Relaxed structures: PtAu2Zn3

In PtAu2Zn3, every Au atom was replaced by Cu, Ag or Hg. Each began in the structure of PtAu2Zn3, and the atoms and the lattice relaxed within its symmetry.

PtAu2Zn3 (P4/mmm), relaxed in SG4 (VASP):
{"group": "P4/mmm", "cell": {"a": 2.893, "c": 10.653}, "sites": [["Au", "2g", 0, 0, 0.3301], ["Pt", "1a", 0, 0, 0], ["Zn", "1d", 0.5, 0.5, 0.5], ["Zn", "2h", 0.5, 0.5, 0.1574]]}

PtAu2Zn3 (P4/mmm), relaxed in r2SCAN+SOC (our DFT code):
{"group": "P4/mmm", "cell": {"a": 2.906, "c": 10.703}, "sites": [["Au", "2g", 0, 0, 0.3303], ["Pt", "1a", 0, 0, 0], ["Zn", "1d", 0.5, 0.5, 0.5], ["Zn", "2h", 0.5, 0.5, 0.1568]]}

PtAu2Zn3 (P4/mmm), relaxed in HISS (our DFT code):
{"group": "P4/mmm", "cell": {"a": 2.876, "c": 11.056}, "sites": [["Au", "2g", 0, 0, 0.3298], ["Pt", "1a", 0, 0, 0], ["Zn", "1d", 0.5, 0.5, 0.5], ["Zn", "2h", 0.5, 0.5, 0.1538]]}

PtAu2Zn3 (P4/mmm), relaxed in LDA (SIESTA):
{"group": "P4/mmm", "cell": {"a": 2.904, "c": 10.314}, "sites": [["Au", "2g", 0, 0, 0.3302], ["Pt", "1a", 0, 0, 0], ["Zn", "1d", 0.5, 0.5, 0.5], ["Zn", "2h", 0.5, 0.5, 0.1569]]}

PtCu2Zn3 (P4/mmm), relaxed in PBEsol (our DFT code):
{"group": "P4/mmm", "cell": {"a": 2.814, "c": 9.776}, "sites": [["Cu", "2g", 0, 0, 0.3417], ["Pt", "1a", 0, 0, 0], ["Zn", "1d", 0.5, 0.5, 0.5], ["Zn", "2h", 0.5, 0.5, 0.1785]]}

PtCu2Zn3 (P4/mmm), relaxed in r2SCAN+SOC (our DFT code):
{"group": "P4/mmm", "cell": {"a": 2.868, "c": 9.499}, "sites": [["Cu", "2g", 0, 0, 0.3421], ["Pt", "1a", 0, 0, 0], ["Zn", "1d", 0.5, 0.5, 0.5], ["Zn", "2h", 0.5, 0.5, 0.1794]]}

PtCu2Zn3 (P4/mmm), relaxed in HSE06 (our DFT code):
{"group": "P4/mmm", "cell": {"a": 2.912, "c": 9.509}, "sites": [["Cu", "2g", 0, 0, 0.3411], ["Pt", "1a", 0, 0, 0], ["Zn", "1d", 0.5, 0.5, 0.5], ["Zn", "2h", 0.5, 0.5, 0.1764]]}

PtAg2Zn3 (P4/mmm), relaxed in PBEsol (our DFT code):
{"group": "P4/mmm", "cell": {"a": 2.846, "c": 10.948}, "sites": [["Ag", "2g", 0, 0, 0.3298], ["Pt", "1a", 0, 0, 0], ["Zn", "1d", 0.5, 0.5, 0.5], ["Zn", "2h", 0.5, 0.5, 0.1567]]}

PtAg2Zn3 (P4/mmm), relaxed in r2SCAN+SOC (our DFT code):
{"group": "P4/mmm", "cell": {"a": 2.861, "c": 11.051}, "sites": [["Ag", "2g", 0, 0, 0.3293], ["Pt", "1a", 0, 0, 0], ["Zn", "1d", 0.5, 0.5, 0.5], ["Zn", "2h", 0.5, 0.5, 0.1551]]}

PtAg2Zn3 (P4/mmm), relaxed in HSE06 (our DFT code):
{"group": "P4/mmm", "cell": {"a": 2.861, "c": 11.378}, "sites": [["Ag", "2g", 0, 0, 0.328], ["Pt", "1a", 0, 0, 0], ["Zn", "1d", 0.5, 0.5, 0.5], ["Zn", "2h", 0.5, 0.5, 0.1515]]}

PtHg2Zn3 (P4/mmm), unstable to distortion according to a learned potential, relaxed in PBEsol (our DFT code):
{"group": "P4/mmm", "cell": {"a": 2.986, "c": 11.205}, "sites": [["Hg", "2g", 0, 0, 0.3221], ["Pt", "1a", 0, 0, 0], ["Zn", "1d", 0.5, 0.5, 0.5], ["Zn", "2h", 0.5, 0.5, 0.1405]]}

PtHg2Zn3 (P4/mmm), unstable to distortion according to a learned potential, relaxed in SG4 (VASP):
{"group": "P4/mmm", "cell": {"a": 2.989, "c": 11.174}, "sites": [["Hg", "2g", 0, 0, 0.3223], ["Pt", "1a", 0, 0, 0], ["Zn", "1d", 0.5, 0.5, 0.5], ["Zn", "2h", 0.5, 0.5, 0.141]]}

PtHg2Zn3 (P4/mmm), unstable to distortion according to a learned potential, relaxed in r2SCAN+SOC (our DFT code):
{"group": "P4/mmm", "cell": {"a": 3.001, "c": 11.251}, "sites": [["Hg", "2g", 0, 0, 0.3225], ["Pt", "1a", 0, 0, 0], ["Zn", "1d", 0.5, 0.5, 0.5], ["Zn", "2h", 0.5, 0.5, 0.1395]]}

PtHg2Zn3 (P4/mmm), unstable to distortion according to a learned potential, relaxed in HISS (our DFT code):
{"group": "P4/mmm", "cell": {"a": 2.982, "c": 11.63}, "sites": [["Hg", "2g", 0, 0, 0.3222], ["Pt", "1a", 0, 0, 0], ["Zn", "1d", 0.5, 0.5, 0.5], ["Zn", "2h", 0.5, 0.5, 0.137]]}

PtHg2Zn3 (P4/mmm), unstable to distortion according to a learned potential, relaxed in HSE06 (our DFT code):
{"group": "P4/mmm", "cell": {"a": 2.995, "c": 11.699}, "sites": [["Hg", "2g", 0, 0, 0.3216], ["Pt", "1a", 0, 0, 0], ["Zn", "1d", 0.5, 0.5, 0.5], ["Zn", "2h", 0.5, 0.5, 0.1365]]}

PtHg2Zn3 (P4/mmm), unstable to distortion according to a learned potential, relaxed in LDA (SIESTA) (doubtful: it relaxed to a cell whose proportions differ from the given one's by over 8%):
{"group": "P4/mmm", "cell": {"a": 2.998, "c": 10.265}, "sites": [["Hg", "2g", 0, 0, 0.324], ["Pt", "1a", 0, 0, 0], ["Zn", "1d", 0.5, 0.5, 0.5], ["Zn", "2h", 0.5, 0.5, 0.1463]]}

PtCu2Zn3 (P4/mmm), held on the lattice of PtAu2Zn3, relaxed in r2SCAN (our DFT code):
{"group": "P4/mmm", "cell": {"a": 2.919, "c": 10.664}, "sites": [["Cu", "2g", 0, 0, 0.3393], ["Pt", "1a", 0, 0, 0], ["Zn", "1d", 0.5, 0.5, 0.5], ["Zn", "2h", 0.5, 0.5, 0.1683]]}

PtCu2Zn3 (P4/mmm), held on the lattice of PtAu2Zn3, relaxed in PBEsol (our DFT code):
{"group": "P4/mmm", "cell": {"a": 2.896, "c": 10.639}, "sites": [["Cu", "2g", 0, 0, 0.3387], ["Pt", "1a", 0, 0, 0], ["Zn", "1d", 0.5, 0.5, 0.5], ["Zn", "2h", 0.5, 0.5, 0.169]]}

PtCu2Zn3 (P4/mmm), held on the lattice of PtAu2Zn3, relaxed in r2SCAN+SOC (our DFT code):
{"group": "P4/mmm", "cell": {"a": 2.906, "c": 10.712}, "sites": [["Cu", "2g", 0, 0, 0.3391], ["Pt", "1a", 0, 0, 0], ["Zn", "1d", 0.5, 0.5, 0.5], ["Zn", "2h", 0.5, 0.5, 0.1684]]}

PtCu2Zn3 (P4/mmm), held on the lattice of PtAu2Zn3, relaxed in HSE06 (our DFT code):
{"group": "P4/mmm", "cell": {"a": 2.881, "c": 11.123}, "sites": [["Cu", "2g", 0, 0, 0.3357], ["Pt", "1a", 0, 0, 0], ["Zn", "1d", 0.5, 0.5, 0.5], ["Zn", "2h", 0.5, 0.5, 0.1615]]}
